Relaxed structures: Si

One point defect at a time was put into pure Si: Si vacancy; O interstitial; Cu interstitial. The perfect cell has 32 atoms. Its lattice was held, and the atoms relaxed.

A neutral O interstitial in Si (Fd-3m), 32-atom cell, relaxed in PBEsol (VASP):
33
Lattice="-5.4357 -5.4357 5.4357 -5.4357 5.4357 -5.4357 -5.4357 -5.4357 -5.4357" pbc="T T T"
Si -10.908 -0.045 -8.239
O -8.582 2.117 -7.158
Si -12.241 -1.379 -6.86
Si -9.735 1.109 -6.583
Si -10.862 -2.743 -5.53
Si -8.197 -0.163 -5.384
Si -12.198 -4.109 -4.212
Si -6.827 -4.112 -4.15
Si -6.837 1.325 -4.154
Si -9.543 -1.475 -4.053
Si -13.347 -2.503 -2.971
Si -10.886 -5.456 -2.789
Si -5.455 -0.016 -2.789
Si -10.786 0.076 -2.795
Si -8.147 2.714 -2.783
Si -2.765 2.696 -2.753
Si -8.162 -2.794 -2.736
Si -12.109 -1.242 -1.455
Si -12.261 -6.815 -1.426
Si -9.534 -4.119 -1.407
Si -6.812 -1.39 -1.427
Si -4.091 1.327 -1.425
Si -9.473 1.39 -1.408
Si -10.9 -8.179 -0.073
Si -8.172 -5.459 -0.071
Si -10.907 -2.744 -0.088
Si -8.174 -0.034 -0.069
Si -2.736 -0.043 -0.084
Si -5.565 -2.758 0.022
Si -9.546 -6.794 1.256
Si -9.538 -1.403 1.288
Si -4.102 -1.406 1.289
Si -6.877 -4.113 1.357
